Magnetic moments of TmFe2SiC (Cmcm)

The starting structure is Materials Project mp-1205538.

Method
VASP relaxed the atoms and the lattice in PBE, with PBE PAW potentials (C, Si, Fe_pv, Tm_3), a 520 eV cutoff, Gaussian smearing of 0.1 eV and 8×8×4 k-points along the computed cell's own vectors. The spins are collinear and spin–orbit coupling is left out, so no moment has an orbital part. An atom's moment is the part within a sphere round it, so the atoms' moments needn't add up to the cell's. In a test, a search of spin orders like the one below ended with antiparallel spins for three in four known antiferromagnets, and with parallel ones for seven in eight ferromagnets.

Computing times, on virtual CPUs of a shared Intel Xeon server
Method | k-points | Work | Runs | Total CPU time
PBE (VASP) | 8×8×4 | 1 cell of 10 atoms, relaxed | 5 | 3.1 h
A total includes any relaxation, mostly from another method's geometry, and further runs for band edges, spin states, other properties or references, whose cells and meshes can differ.

The 4f electrons of Tm are frozen in the core, as in Tm³⁺, so no computed moment includes theirs. By Hund's rules the free ion has 7 μB, from spin and orbit together, and a crystal's field can lower that. The PBE formation energy is against the pure elements, each relaxed by the same method, and has no fitted corrections. In a test on known compounds, such values lay typically 0.05 eV per atom from measured enthalpies, and over 0.18 in one case of ten. It doesn't show whether the crystal is stable against other compounds.

Results
Property | Method and value
Net spin moment of the 10-atom cell, without the 4f electrons of Tm | PBE gives 0.01 μB
Formation energy | PBE gives −0.550 eV/atom
Volume | PBE gives 12.86 Å³ per atom

In PBE the state given has no atom with a moment of 0.1 μB or more, and no gap or one of under 0.1 eV. Its spins started with sizes of 3 μB on Fe. The crystal was first relaxed from a start with parallel spins, and two other patterns of signs were then tried at that geometry. The first state is the one given. The nearest other had antiparallel spins that cancel, and lay within 1 meV per atom of Fe of it, above or below. So small a difference leaves the true order open. The relaxation kept the symmetry of the atoms and their starting spins. Any distortions of under 0.02 Å were then averaged out.

Structure
The crystal is orthorhombic, Cmcm (No. 63), with a = 3.700 Å, b = 10.394 Å, c = 6.687 Å. These and the sites are of the conventional cell, and the computed one has 10 atoms.

Element | Site | Position | Spin moment in PBE, without the 4f electrons of Tm (μB)
C | 4a | 0, 0, 0 | 0.00
Si | 4c | 0, 0.2693, 1/4 | 0.00
Fe | 8f | 0, 0.1649, 0.5623 | 0.00
Tm | 4c | 0, 0.5498, 1/4 | 0.00